Relaxed structures: KLaO2

In KLaO2, every K atom was replaced by Cu or Rb. Each began in the structure of KLaO2, and the atoms and the lattice relaxed within its symmetry.

KLaO2 (R-3m), relaxed in r2SCAN+D3(BJ) (VASP):
{"group": "R-3m", "cell": {"a": 3.702, "c": 18.502}, "sites": [["K", "3a", 0, 0, 0], ["La", "3b", 0, 0, 0.5], ["O", "6c", 0, 0, 0.2315]]}

CuLaO2 (R-3m), unstable to distortion according to a learned potential, relaxed in PBEsol (VASP):
{"group": "R-3m", "cell": {"a": 3.67, "c": 13.537}, "sites": [["Cu", "3a", 0, 0, 0], ["La", "3b", 0, 0, 0.5], ["O", "6c", 0, 0, 0.2543]]}

CuLaO2 (R-3m), unstable to distortion according to a learned potential, relaxed in r2SCAN+D3(BJ) (VASP):
{"group": "R-3m", "cell": {"a": 3.685, "c": 13.607}, "sites": [["Cu", "3a", 0, 0, 0], ["La", "3b", 0, 0, 0.5], ["O", "6c", 0, 0, 0.2541]]}

RbLaO2 (R-3m), relaxed in PBEsol (VASP):
{"group": "R-3m", "cell": {"a": 3.711, "c": 19.405}, "sites": [["La", "3b", 0, 0, 0.5], ["O", "6c", 0, 0, 0.2273], ["Rb", "3a", 0, 0, 0]]}

RbLaO2 (R-3m), relaxed in r2SCAN+D3(BJ) (VASP):
{"group": "R-3m", "cell": {"a": 3.723, "c": 19.483}, "sites": [["La", "3b", 0, 0, 0.5], ["O", "6c", 0, 0, 0.2278], ["Rb", "3a", 0, 0, 0]]}

RbLaO2 (R-3m), held on the lattice of KLaO2, relaxed in PBEsol (VASP):
{"group": "R-3m", "cell": {"a": 3.69, "c": 18.527}, "sites": [["La", "3b", 0, 0, 0.5], ["O", "6c", 0, 0, 0.2288], ["Rb", "3a", 0, 0, 0]]}

RbLaO2 (R-3m), held on the lattice of KLaO2, relaxed in r2SCAN+D3(BJ) (VASP):
{"group": "R-3m", "cell": {"a": 3.702, "c": 18.502}, "sites": [["La", "3b", 0, 0, 0.5], ["O", "6c", 0, 0, 0.2293], ["Rb", "3a", 0, 0, 0]]}
